Crystal record: GdAg3Br6 (R-3)

The starting structure is that of Na3GdCl6 (R-3), with Na replaced by Ag, and Cl replaced by Br.

VASP relaxed the atoms and the lattice in PBE+U, with PBE PAW potentials (Br, Ag, Gd), a 520 eV cutoff, Gaussian smearing of 0.05 eV, U = 6 eV on Gd f and 4×4×4 k-points along the computed cell's own vectors. The spins are collinear and spin–orbit coupling is left out, so no moment has an orbital part. An atom's moment is the part within a sphere round it, so the atoms' moments needn't add up to the cell's. In a test, a search of spin orders like the one below ended with antiparallel spins for three in four known antiferromagnets, and with parallel ones for seven in eight ferromagnets.

Computing times, on virtual CPUs of a shared Intel Xeon server
Method | k-points | Work | Runs | Total CPU time
PBE+U (VASP) | 4×4×4 | 1 cell of 10 atoms, relaxed | 6 | 8.3 h
A total includes any relaxation, mostly from another method's geometry, and further runs for band edges, spin states, other properties or references, whose cells and meshes can differ.

The PBE+U formation energy is against the pure elements, each relaxed by the same method. It includes the fitted corrections of Wang et al. (2021) that the Materials Project uses: −0.534 eV for each Br. In a test on known compounds, such values lay typically 0.05 eV per atom from measured enthalpies, and over 0.18 in one case of ten. It doesn't show whether the crystal is stable against other compounds.

The crystal is trigonal (R-3). Its 10-atom cell in JSON:
{"lattice_angstrom": [[3.6369, 2.0998, 6.576], [-3.6369, 2.0998, 6.576], [0.0, -4.1996, 6.576]], "species": ["Br", "Br", "Br", "Br", "Br", "Br", "Ag", "Ag", "Ag", "Gd"], "fractional": [[0.763, 0.0966, 0.3971], [0.0966, 0.3971, 0.763], [0.3971, 0.763, 0.0966], [0.6029, 0.237, 0.9034], [0.9034, 0.6029, 0.237], [0.237, 0.9034, 0.6029], [0.1844, 0.1844, 0.1844], [0.5, 0.5, 0.5], [0.8156, 0.8156, 0.8156], [0.0, 0.0, 0.0]]}

Spin moments in μB, in the same order of atoms:
PBE+U: −0.01 −0.01 −0.01 −0.01 −0.01 −0.01 0.00 0.00 0.00 6.86

Property | Method and value
Net spin moment of the 10-atom cell | PBE+U gives 7.00 μB
Formation energy | PBE+U gives −1.254 eV/atom
Volume | PBE+U gives 30.13 Å³ per atom

In PBE+U the state given has parallel spins, and a gap at the computed k-points. Its spins started with sizes of 7 μB on Gd. The crystal was first relaxed from a start with parallel spins, and two other patterns of signs were then tried at that geometry. The first state is the one given. The nearest other had antiparallel spins that cancel, and lay within 1 meV per atom of Gd of it, above or below. So small a difference leaves the true order open. The relaxation kept the symmetry of the atoms and their starting spins. Any distortions of under 0.02 Å were then averaged out.